Computed properties of Mg2SnGe3N6 (P31m)

This crystal was built from ZnGeN2 (P21/c) by relaxing it anew from a structure of space group P3m1, then replacing 66.7% of the Zn by Mg in an ordered pattern, then replacing Zn by Sn.

How was it computed?
We optimised the atoms and lattice with plane-wave PBEsol in GPAW, keeping the symmetry. For comparison we relaxed it with the machine-learned potential PET-OMat-S+D3(BJ).

Computing times, on virtual CPUs of a shared Intel Xeon server
Method | k-points | One run
PBEsol (GPAW) | 5×5×5 | 2.9 min on 8 CPUs
r2SCAN (VASP) | 5×5×5 | not given
PET-OMat-S+D3(BJ) | n/a | under 1 s on 1 CPU
One run is the wall time to compute the 12-atom cell from scratch, at fixed geometry with those k-points, plus any analysis of its bands, orbitals and charges, which differs between methods.

A machine-learned potential finds that this structure, once disturbed, distorts and gains at least 80 meV per atom.

Where are the atoms?
data_Mg2SnGe3N6
_symmetry_space_group_name_H-M 'P31m'
_symmetry_Int_Tables_number 157
_cell_length_a 5.816
_cell_length_b 5.816
_cell_length_c 5.316
_cell_angle_alpha 90
_cell_angle_beta 90
_cell_angle_gamma 120
loop_
_atom_site_label
_atom_site_fract_x
_atom_site_fract_y
_atom_site_fract_z
N1 0.3333 0.6667 0.8994
N2 0 0 0.8961
N3 0 0.6665 0.3607
Mg1 0.3333 0.6667 0.4944
Sn1 0 0 0.4915
Ge1 0 0.6572 0.0075

Mg has 4 N at 2.06 to 2.15 Å; Sn has 4 N at 2.06 to 2.15 Å; Ge has 4 N at 1.88 to 2.08 Å.

What does the calculation predict?
Property | PBEsol | PET-OMat-S+D3(BJ)
Formation energy (eV/atom) | −0.201 | −0.277
Volume per atom (Å³) | 12.98 | 13.05

Local-orbital rev-vdW-DF2 in the program CP2K has no result, as it failed a test of convergence.

What is known of its stability?
At 0 K, PET-OMat-S+D3(BJ) finds it unstable, with imaginary vibration at the zone centre (down to 329i cm⁻¹).